MoTaSeTe3 (P3m1)

MoTaSeTe3 was built from MoVSeTe3 (P3m1; itself made from MoTe2 by substitution) by replacing V by Ta.

Structure relaxed by rVV10 in our DFT code. Also run on that structure: the hybrid HSE06 (our DFT code) and r2SCAN+rVV10 (VASP).

Computing times, on virtual CPUs of a shared AMD EPYC server
Method | k-points | One run
rVV10 (our DFT code) | 10×10×1 | 2.4 min on 1 CPU
r2SCAN+rVV10 (VASP) | 10×10×1 | not given
HSE06 (our DFT code) | 10×10×1 | 1.7 min on 12 CPUs
PBEsol+DMFT (w2dynamics) | 10×10×1 | not given
One run is the wall time to compute the 12-atom cell from scratch, at fixed geometry with those k-points, plus any analysis of its bands, orbitals and charges, which differs between methods. DMFT's k-points and times are for primitive cells, which can have fewer atoms, and one run covers its bands and all the iterations of its loop.

HSE06 tends to make a metal's bands too wide and its moments too large, so a GGA is often nearer to measurement. The density of states is a broadened average over interpolated bands, and can be 20% or more from the value at the Fermi level itself. The spins were started parallel, and another order may lie lower. The geometry comes from the rVV10 functional, which tends to make lattice constants too large, by up to about 3%.

The crystal is trigonal, P3m1 (No. 156), with a = 3.607 Å, c = 27.798 Å. Its sites are Ta 1b (1/3, 2/3, 0.1293), 1c (2/3, 1/3, 0.8839); Se 1c (2/3, 1/3, 0.1873), 1b (1/3, 2/3, 0.9419); Mo 1c (2/3, 1/3, 0.3700), 1b (1/3, 2/3, 0.6243); Te 1b (1/3, 2/3, 0.3045), 1c (2/3, 1/3, 0.0600), 1b (1/3, 2/3, 0.4355), 1b (1/3, 2/3, 0.8147), 1c (2/3, 1/3, 0.5588), 1c (2/3, 1/3, 0.6899).

Property | Method and value
Formation energy (eV/atom) | rVV10 gives −0.327
Spin moment per atom (μB) | rVV10 gives 0.05, HSE06 gives 0.14, r2SCAN+rVV10 gives 0.14
Volume per atom (Å³) | rVV10 gives 26.10
Density of states within 0.4 eV of E_F (states/eV per atom) | rVV10 gives 0.48, HSE06 gives 0.18, r2SCAN+rVV10 gives 0.30

It has no band gap in rVV10, and the states at the Fermi level are mainly Ta d. It has none in HSE06 either. Dynamical mean-field theory (PBEsol+DMFT in w2dynamics; U = 3.2 eV and J = 0.53 eV on Mo d; a static U of 3 eV on Se p and 2 eV on Te p) describes the paramagnet at 600 K. Such results depend on U and J, and some true Mott insulators stay metals. The paramagnet is a Fermi liquid. It has a mass enhancement of 1.0 and no large unscreened d moment.